Relaxed structures: AlSb

Biaxial strain was applied to AlSb in the (111) plane. Positive strain is tensile. The atoms and the rest of the lattice relaxed, so that the only stress is the imposed one.

AlSb (F-43m), -1.2% biaxial strain in the (111) plane, relaxed in PBEsol (VASP):
{"group": "R3m", "cell": {"a": 4.309, "c": 10.759}, "sites": [["Al", "3a", 0, 0, 0.001], ["Sb", "3a", 0, 0, 0.249]]}

AlSb (F-43m), +1.2% biaxial strain in the (111) plane, relaxed in PBEsol (VASP):
{"group": "R3m", "cell": {"a": 4.414, "c": 10.612}, "sites": [["Al", "3a", 0, 0, 0.001], ["Sb", "3a", 0, 0, 0.749]]}

AlSb (F-43m), +2.4% biaxial strain in the (111) plane, relaxed in PBEsol (VASP):
{"group": "R3m", "cell": {"a": 4.466, "c": 10.544}, "sites": [["Al", "3a", 0, 0, 0.0019], ["Sb", "3a", 0, 0, 0.7481]]}

AlSb (F-43m), +2.4% biaxial strain in the (111) plane, other dimensions held, relaxed in PBEsol (VASP):
{"group": "R3m", "cell": {"a": 4.466, "c": 10.684}, "sites": [["Al", "3a", 0, 0, 0.0011], ["Sb", "3a", 0, 0, 0.7489]]}
